Relaxed structures: Li3AlGa2S3Se3

Films of Li3AlGa2S3Se3 with (010) faces were cut to different thicknesses. Each has the bulk's composition, and bare surfaces. Indices refer to the conventional cell of the ordered crystal (Cm). On the hexagonal axes of the simpler crystal in which Al and Ga aren't told apart, (010) is of the type {11-20}. The in-plane lattice was held at the bulk's, and all atoms relaxed.

Li3AlGa2S3Se3 (Cm), relaxed in r2SCAN:
{"group": "Cm", "cell": {"a": 6.277, "b": 10.868, "c": 6.573, "beta": 108.58}, "sites": [["Al", "2a", 0.4355, 0, 0.9748], ["Ga", "4b", 0.4318, 0.3337, 0.9631], ["Li", "2a", 0.4237, 0.5, 0.4398], ["Li", "4b", 0.4238, 0.1692, 0.4396], ["S", "2a", 0.1771, 0, 0.1863], ["S", "4b", 0.1703, 0.3354, 0.1866], ["Se", "2a", 0.184, 0.5, 0.7341], ["Se", "4b", 0.1909, 0.1645, 0.7336]]}

Li3AlGa2S3Se3 (Cm), relaxed in PBEsol:
{"group": "Cm", "cell": {"a": 6.233, "b": 10.794, "c": 6.522, "beta": 108.59}, "sites": [["Al", "2a", 0.2313, 0, 0.0255], ["Ga", "4b", 0.2347, 0.3337, 0.0361], ["Li", "2a", 0.2431, 0.5, 0.5598], ["Li", "4b", 0.2426, 0.1694, 0.56], ["S", "2a", 0.4893, 0, 0.8117], ["S", "4b", 0.4955, 0.3352, 0.8117], ["Se", "2a", 0.4838, 0.5, 0.2689], ["Se", "4b", 0.4766, 0.1645, 0.2689]]}

The (010) surface of Li3AlGa2S3Se3 (Cm), 5.5 Å film, relaxed in r2SCAN:
12
Lattice="6.5761 0.0248 0 -2.018 5.9479 0 0 0 16.7656" pbc="T T F"
Se 1.124 1.091 6.402
S 4.202 3.858 6.613
Li 2.185 5.088 6.599
Ga -0.655 2.471 6.932
S 4.853 0.803 8.383
Li 2.739 2.362 8.383
Se 0.542 4.225 8.383
Al -1.646 5.469 8.383
Ga -0.655 2.471 9.834
S 4.202 3.858 10.152
Li 2.185 5.088 10.167
Se 1.124 1.091 10.364

The (010) surface of Li3AlGa2S3Se3 (Cm), 5.5 Å film, relaxed in PBEsol:
12
Lattice="6.5227 0.0207 0 -2.0051 5.9013 0 0 0 16.7656" pbc="T T F"
Se 1.132 1.059 6.418
S 4.154 3.825 6.621
Li 2.161 5.066 6.586
Ga -0.644 2.446 6.944
S 4.785 0.784 8.383
Li 2.71 2.358 8.383
Se 0.558 4.201 8.383
Al -1.644 5.42 8.383
Ga -0.644 2.446 9.821
S 4.154 3.825 10.144
Li 2.161 5.066 10.179
Se 1.132 1.059 10.347

The (010) surface of Li3AlGa2S3Se3 (Cm), 11.0 Å film, relaxed in r2SCAN:
24
Lattice="6.5761 0.0248 0 -2.018 5.9479 0 0 0 22.2767" pbc="T T F"
Se 1.059 1.347 5.623
S 4.101 3.613 5.958
Li 2.075 4.916 6.374
Ga -0.655 2.464 6.873
Al -1.665 5.458 6.965
Li 2.834 1.986 7.508
S 5.098 0.596 7.929
Se 0.256 4.397 7.985
Se 1.423 1.466 10.015
S 4.221 3.657 10.22
Li 1.953 5.431 10.262
Ga -0.5 2.541 11.084
Ga -1.509 5.515 11.193
Li 2.962 2.457 12.014
S 5.23 0.683 12.057
Se 0.415 4.44 12.262
Se 1.265 1.423 14.292
S 4.089 3.57 14.348
Li 1.825 4.96 14.769
Al -0.656 2.484 15.312
Ga -1.664 5.437 15.403
Li 3.084 1.942 15.903
S 5.11 0.639 16.319
Se 0.05 4.321 16.654

The (010) surface of Li3AlGa2S3Se3 (Cm), 11.0 Å film, relaxed in PBEsol:
24
Lattice="6.5227 0.0207 0 -2.0051 5.9013 0 0 0 22.2767" pbc="T T F"
Se 1.091 1.347 5.76
S 4.097 3.603 6.071
Li 2.067 4.892 6.471
Ga -0.634 2.445 7.005
Al -1.625 5.433 7.136
Li 2.83 2.043 7.636
S 5.03 0.587 8.052
Se 0.302 4.355 8.138
Se 1.384 1.411 10.003
S 4.137 3.577 10.188
Li 1.873 5.386 10.28
Ga -0.538 2.475 11.076
Ga -1.541 5.426 11.201
Li 2.876 2.435 11.997
S 5.14 0.626 12.089
Se 0.381 4.362 12.273
Se 1.305 1.404 14.139
S 4.028 3.538 14.225
Li 1.827 4.994 14.641
Al -0.623 2.482 15.14
Ga -1.636 5.396 15.272
Li 3.069 1.941 15.806
S 5.1 0.653 16.206
Se 0.089 4.298 16.517

The (010) surface of Li3AlGa2S3Se3 (Cm), 16.5 Å film, relaxed in r2SCAN:
36
Lattice="6.5761 0.0248 0 -2.018 5.9479 0 0 0 27.7878" pbc="T T F"
Se 1.014 0.958 6.24
S 4.092 3.666 6.614
Li 2.092 4.988 6.672
Ga -0.715 2.305 7.116
Li 2.696 2.078 7.883
Al -1.715 5.343 8.092
S 4.845 0.641 8.34
Se 0.441 4.049 8.389
Se 1.341 0.992 10.088
S 4.155 3.956 10.291
Li 1.931 5.521 10.359
Ga -0.441 2.639 10.469
Li 2.898 2.511 11.951
Ga -1.553 5.46 12.029
S 5.081 1.097 12.119
Se 0.618 4.033 12.152
Se 1.479 1.023 13.894
Al -0.565 2.483 13.894
S 4.149 4.023 13.894
Li 1.98 5.61 13.894
Se 0.618 4.033 15.636
S 5.081 1.097 15.669
Li 2.898 2.511 15.837
Ga -1.553 5.46 15.759
Ga -0.441 2.639 17.318
Li 1.931 5.521 17.428
S 4.155 3.956 17.496
Se 1.341 0.992 17.7
S 4.845 0.641 19.448
Se 0.441 4.049 19.399
Al -1.715 5.343 19.695
Li 2.696 2.078 19.905
Ga -0.715 2.305 20.672
Li 2.092 4.988 21.116
S 4.092 3.666 21.174
Se 1.014 0.958 21.548

The (010) surface of Li3AlGa2S3Se3 (Cm), 16.5 Å film, relaxed in PBEsol:
36
Lattice="6.5227 0.0207 0 -2.0051 5.9013 0 0 0 27.7878" pbc="T T F"
Se 1.041 0.959 6.333
S 4.077 3.681 6.691
Li 2.106 5.05 6.765
Ga -0.669 2.337 7.185
Li 2.674 2.15 7.992
Al -1.67 5.325 8.217
S 4.829 0.713 8.483
Se 0.506 4.051 8.47
Se 1.365 0.961 10.138
S 4.093 3.918 10.285
Li 1.873 5.43 10.416
Ga -0.504 2.524 10.46
Li 2.86 2.468 11.98
Ga -1.553 5.374 12.048
S 4.997 1.041 12.133
Se 0.579 3.934 12.162
Se 1.455 0.965 13.894
Al -0.592 2.426 13.894
S 4.053 3.944 13.894
Li 1.918 5.493 13.894
Se 0.579 3.934 15.625
S 4.997 1.041 15.655
Ga -1.553 5.374 15.74
Li 2.86 2.468 15.807
Ga -0.504 2.524 17.328
Li 1.873 5.43 17.372
S 4.093 3.918 17.503
Se 1.365 0.961 17.65
S 4.829 0.713 19.305
Se 0.506 4.051 19.318
Al -1.67 5.325 19.571
Li 2.674 2.15 19.796
Ga -0.669 2.337 20.603
Li 2.106 5.05 21.023
S 4.077 3.681 21.096
Se 1.041 0.959 21.455
